Relaxed structures: LiSiNO

A uniaxial stress strained LiSiNO along [010]. Positive strain is tensile. Indices refer to the conventional cell of the ordered crystal (Pca21). The atoms and the rest of the lattice relaxed, so that the only stress is the imposed one.

LiSiNO (Pca21), -1.2% uniaxial strain along [010], relaxed in PBE:
{"group": "Pca2_1", "cell": {"a": 5.246, "b": 6.334, "c": 4.797}, "sites": [["Li", "4a", 0.0994, 0.6139, 0.9961], ["N", "4a", 0.1095, 0.0863, 0.6487], ["O", "4a", 0.0405, 0.6538, 0.5929], ["Si", "4a", 0.0811, 0.1209, 0.0124]]}

LiSiNO (Pca21), -2.4% uniaxial strain along [010], relaxed in PBE:
{"group": "Pca2_1", "cell": {"a": 5.258, "b": 6.257, "c": 4.805}, "sites": [["Li", "4a", 0.1001, 0.6148, 0.9953], ["N", "4a", 0.1097, 0.0876, 0.6487], ["O", "4a", 0.0422, 0.6521, 0.5939], ["Si", "4a", 0.0815, 0.1214, 0.0122]]}

LiSiNO (Pca21), -3.6% uniaxial strain along [010], relaxed in PBE:
{"group": "Pca2_1", "cell": {"a": 5.27, "b": 6.18, "c": 4.813}, "sites": [["Li", "4a", 0.1008, 0.6156, 0.9947], ["N", "4a", 0.1098, 0.089, 0.6485], ["O", "4a", 0.044, 0.6504, 0.5949], ["Si", "4a", 0.0818, 0.122, 0.0118]]}

LiSiNO (Pca21), -3.6% uniaxial strain along [010], other dimensions held, relaxed in PBE:
{"group": "Pca2_1", "cell": {"a": 5.235, "b": 6.18, "c": 4.789}, "sites": [["Li", "4a", 0.0997, 0.6158, 0.996], ["N", "4a", 0.1086, 0.09, 0.647], ["O", "4a", 0.0448, 0.6501, 0.5957], ["Si", "4a", 0.0814, 0.1227, 0.0113]]}
